Relaxed structures: In2Ga6Se5S3

A uniaxial stress strained In2Ga6Se5S3 along [11-20]. Positive strain is tensile. Indices refer to the conventional cell of the ordered crystal (P3m1). The atoms and the rest of the lattice relaxed, so that the only stress is the imposed one.

In2Ga6Se5S3 (P3m1), -1.6% uniaxial strain along [11-20], relaxed in PBE+D3(BJ) (VASP):
{"group": "Cm", "cell": {"a": 6.55, "b": 3.707, "c": 31.992, "beta": 90.01}, "sites": [["Ga", "2a", 0.1659, 0.5, 0.9571], ["Ga", "2a", 0.1665, 0.5, 0.4656], ["Ga", "2a", 0.1676, 0.5, 0.5421], ["Ga", "2a", 0.3348, 0, 0.7085], ["Ga", "2a", 0.3352, 0, 0.7849], ["Ga", "2a", 0.4998, 0.5, 0.2041], ["In", "2a", 0.1664, 0.5, 0.039], ["In", "2a", 0.4978, 0.5, 0.286], ["S", "2a", 0.1679, 0.5, 0.1722], ["S", "2a", 0.3357, 0, 0.574], ["S", "2a", 0.4969, 0.5, 0.0785], ["Se", "2a", 0.1659, 0.5, 0.6714], ["Se", "2a", 0.1665, 0.5, 0.8222], ["Se", "2a", 0.1675, 0.5, 0.3313], ["Se", "2a", 0.3353, 0, 0.4284], ["Se", "2a", 0.4971, 0.5, 0.9197]]}

In2Ga6Se5S3 (P3m1), -0.8% uniaxial strain along [11-20], relaxed in PBE+D3(BJ) (VASP):
{"group": "Cm", "cell": {"a": 6.537, "b": 3.737, "c": 31.934, "beta": 90.01}, "sites": [["Ga", "2a", 0.1663, 0.5, 0.957], ["Ga", "2a", 0.1665, 0.5, 0.4655], ["Ga", "2a", 0.167, 0.5, 0.5422], ["Ga", "2a", 0.3341, 0, 0.7084], ["Ga", "2a", 0.3343, 0, 0.7849], ["Ga", "2a", 0.4999, 0.5, 0.204], ["In", "2a", 0.1666, 0.5, 0.0391], ["In", "2a", 0.4989, 0.5, 0.2861], ["S", "2a", 0.1673, 0.5, 0.1723], ["S", "2a", 0.3345, 0, 0.5739], ["S", "2a", 0.4985, 0.5, 0.0785], ["Se", "2a", 0.1663, 0.5, 0.6714], ["Se", "2a", 0.1666, 0.5, 0.8222], ["Se", "2a", 0.1671, 0.5, 0.3313], ["Se", "2a", 0.3342, 0, 0.4284], ["Se", "2a", 0.4986, 0.5, 0.9198]]}

In2Ga6Se5S3 (P3m1), +0.8% uniaxial strain along [11-20], relaxed in PBE+D3(BJ) (VASP):
{"group": "Cm", "cell": {"a": 6.512, "b": 3.797, "c": 31.823, "beta": 90.0}, "sites": [["Ga", "2a", 0.1674, 0.5, 0.7083], ["Ga", "2a", 0.1676, 0.5, 0.7851], ["Ga", "2a", 0.333, 0, 0.9569], ["Ga", "2a", 0.333, 0, 0.4653], ["Ga", "2a", 0.3336, 0, 0.5423], ["Ga", "2a", 0.4999, 0.5, 0.2039], ["In", "2a", 0.3333, 0, 0.0393], ["In", "2a", 0.4991, 0.5, 0.2863], ["S", "2a", 0.1677, 0.5, 0.5738], ["S", "2a", 0.3339, 0, 0.1724], ["S", "2a", 0.4985, 0.5, 0.0784], ["Se", "2a", 0.1675, 0.5, 0.4285], ["Se", "2a", 0.333, 0, 0.6714], ["Se", "2a", 0.3333, 0, 0.8221], ["Se", "2a", 0.3339, 0, 0.3312], ["Se", "2a", 0.4986, 0.5, 0.9198]]}

In2Ga6Se5S3 (P3m1), +1.6% uniaxial strain along [11-20], relaxed in PBE+D3(BJ) (VASP):
{"group": "Cm", "cell": {"a": 6.499, "b": 3.828, "c": 31.762, "beta": 90.01}, "sites": [["Ga", "2a", 0.1683, 0.5, 0.7082], ["Ga", "2a", 0.1686, 0.5, 0.7852], ["Ga", "2a", 0.3325, 0, 0.9568], ["Ga", "2a", 0.3329, 0, 0.4652], ["Ga", "2a", 0.334, 0, 0.5424], ["Ga", "2a", 0.4999, 0.5, 0.2039], ["In", "2a", 0.3332, 0, 0.0394], ["In", "2a", 0.4978, 0.5, 0.2864], ["S", "2a", 0.1688, 0.5, 0.5737], ["S", "2a", 0.3346, 0, 0.1724], ["S", "2a", 0.497, 0.5, 0.0783], ["Se", "2a", 0.1684, 0.5, 0.4285], ["Se", "2a", 0.3328, 0, 0.6715], ["Se", "2a", 0.3333, 0, 0.8221], ["Se", "2a", 0.3342, 0, 0.3312], ["Se", "2a", 0.4971, 0.5, 0.9198]]}

In2Ga6Se5S3 (P3m1), +1.6% uniaxial strain along [11-20], other dimensions held, relaxed in PBE+D3(BJ) (VASP):
{"group": "Cm", "cell": {"a": 6.525, "b": 3.828, "c": 31.884, "beta": 90.0}, "sites": [["Ga", "2a", 0, 0, 0.7961], ["Ga", "2a", 0.168, 0.5, 0.2917], ["Ga", "2a", 0.1682, 0.5, 0.2149], ["Ga", "2a", 0.3327, 0, 0.043], ["Ga", "2a", 0.3328, 0, 0.5346], ["Ga", "2a", 0.3337, 0, 0.4577], ["In", "2a", 0.3333, 0, 0.9607], ["In", "2a", 0.4983, 0.5, 0.7137], ["S", "2a", 0.1681, 0.5, 0.4266], ["S", "2a", 0.3344, 0, 0.8273], ["S", "2a", 0.4977, 0.5, 0.922], ["Se", "2a", 0.1679, 0.5, 0.5712], ["Se", "2a", 0.333, 0, 0.3282], ["Se", "2a", 0.3333, 0, 0.1782], ["Se", "2a", 0.334, 0, 0.6692], ["Se", "2a", 0.4978, 0.5, 0.0798]]}
